Relaxed structures: Ti4Mn3Ru

Biaxial strain was applied to Ti4Mn3Ru in the (001) plane. Positive strain is tensile. Indices refer to the conventional cell of the ordered crystal (Pmmm). On the cubic axes of the simpler crystal in which Mn and Ru aren't told apart, (001) is of the type {110}. The atoms and the rest of the lattice relaxed, so that the only stress is the imposed one.

Ti4Mn3Ru (Pmmm), spin-polarized, relaxed in PBEsol (VASP):
{"group": "Pmmm", "cell": {"a": 2.974, "b": 4.217, "c": 8.369}, "sites": [["Mn", "1f", 0.5, 0.5, 0], ["Mn", "2s", 0.5, 0, 0.246], ["Ru", "1h", 0.5, 0.5, 0.5], ["Ti", "1a", 0, 0, 0], ["Ti", "1c", 0, 0, 0.5], ["Ti", "2r", 0, 0.5, 0.243]]}

Ti4Mn3Ru (Pmmm), -0.8% biaxial strain in the (001) plane, spin-polarized, relaxed in PBEsol (VASP):
{"group": "Pmmm", "cell": {"a": 2.95, "b": 4.183, "c": 8.438}, "sites": [["Mn", "1f", 0.5, 0.5, 0], ["Mn", "2s", 0.5, 0, 0.2461], ["Ru", "1h", 0.5, 0.5, 0.5], ["Ti", "1a", 0, 0, 0], ["Ti", "1c", 0, 0, 0.5], ["Ti", "2r", 0, 0.5, 0.2431]]}

Ti4Mn3Ru (Pmmm), -1.6% biaxial strain in the (001) plane, spin-polarized, relaxed in PBEsol (VASP):
{"group": "Pmmm", "cell": {"a": 2.926, "b": 4.15, "c": 8.505}, "sites": [["Mn", "1f", 0.5, 0.5, 0], ["Mn", "2s", 0.5, 0, 0.2464], ["Ru", "1h", 0.5, 0.5, 0.5], ["Ti", "1a", 0, 0, 0], ["Ti", "1c", 0, 0, 0.5], ["Ti", "2r", 0, 0.5, 0.2433]]}

Ti4Mn3Ru (Pmmm), -2.4% biaxial strain in the (001) plane, other dimensions held, spin-polarized, relaxed in PBEsol (VASP):
{"group": "Pmmm", "cell": {"a": 2.903, "b": 4.116, "c": 8.369}, "sites": [["Mn", "1f", 0.5, 0.5, 0], ["Mn", "2s", 0.5, 0, 0.2471], ["Ru", "1h", 0.5, 0.5, 0.5], ["Ti", "1a", 0, 0, 0], ["Ti", "1c", 0, 0, 0.5], ["Ti", "2r", 0, 0.5, 0.2426]]}
